TiNbTaN3 (Cm)

TiNbTaN3 was derived from TiNbWN3 (Cm; itself made from NbN by substitution) by replacing W by Ta.

How was it computed?
The geometry is from PBEsol (our DFT code, 420 eV cutoff) under symmetry constraints. Values from the machine-learned potential PET-OMAD-S follow a separate relaxation.

Computing times, on virtual CPUs of a shared AMD EPYC server
Method | k-points | One run
PBEsol (our DFT code) | 15×15×7 | 2.3 min on 1 CPU
r2SCAN (our DFT code) | 15×15×7 | 2.7 min on 1 CPU
MS-PBEl (VASP) | 15×15×7 | not given
HSE06 (our DFT code) | 12×12×6 | 69 s on 6 CPUs
PET-OMAD-S | n/a | 1.2 s on 1 CPU
One run is the wall time to compute the 6-atom cell from scratch, at fixed geometry with those k-points, plus any analysis of its bands, orbitals and charges, which differs between methods.

The plasma energy is the unscreened one, from the bands' slopes on the Fermi surface, which was sampled on a fine grid of its own, and not on the k-mesh. It is not the plasmon's energy, which is shifted by transitions between bands. Among metals that have been measured, Drude fits to optical data mostly come within 10% of such values for simple and noble metals. They are up to about 40% lower for transition metals and their compounds, and lower still for strongly correlated ones. The mean over directions is a root mean square. Spin-orbit coupling can matter with Ta: in tests on metals with 5d elements, it lowered the plasma energy by 5% typically and 17% at most. The resistivity is only the part that phonons cause in a perfect, ordered crystal, by the Boltzmann equation with harmonic phonons and no thermal expansion. In tests, half of 74 compounds measured 1.1 to 2 times r2SCAN's value, or 1.2 to 2.1 times PBEsol's, in part from their defects. A quarter measured more, carbides often several times as much, and a few about a third less than was computed. Spin-orbit coupling is left out, and can matter with Ta: in tests with Ta, W, Re, Ir and Pt, leaving it out put the resistivity 4 to 36% low. The mean over directions is the inverse of the mean conductivity, and is near a polycrystal's value.

Where are the atoms?
The crystal is monoclinic (Cm). Its primitive cell in fractional coordinates:
a, b, c = 4.041, 4.041, 5.759 Å; α, β, γ = 102.07°, 102.07°, 42.25°
N 0.8879 0.8879 0.2215
N 0.2231 0.2231 0.5587
N 0.556 0.556 0.8865
Ti 0.2773 0.2773 0.9463
Nb 0.6092 0.6092 0.2732
Ta 0.9465 0.9465 0.6138

What does the calculation predict?
Property | Method and value
Formation energy (eV/atom) | PBEsol gives −1.418, PET-OMAD-S gives −1.484
Volume per atom (Å³) | PBEsol gives 10.27, PET-OMAD-S gives 10.27
Resistivity from phonons at 300 K (mean over directions), in μΩ cm | PBEsol gives 28.3
Drude plasma energy (mean over directions), in eV | PBEsol gives 3.30

It has no band gap in PBEsol, and the states at the Fermi level are mainly Ti d, Ta d and Nb d. It has none in HSE06 either. r2SCAN in our DFT code disagrees on the resistivity from phonons at 300 K (mean over directions), giving 44.3 μΩ cm.

What has been measured?
A sample of this composition has been made, with a cell that fits Fm-3m (Zeng et al., 2025).

What is known of its stability?
At 0 K, PBEsol finds no imaginary vibration in a supercell of 300 atoms.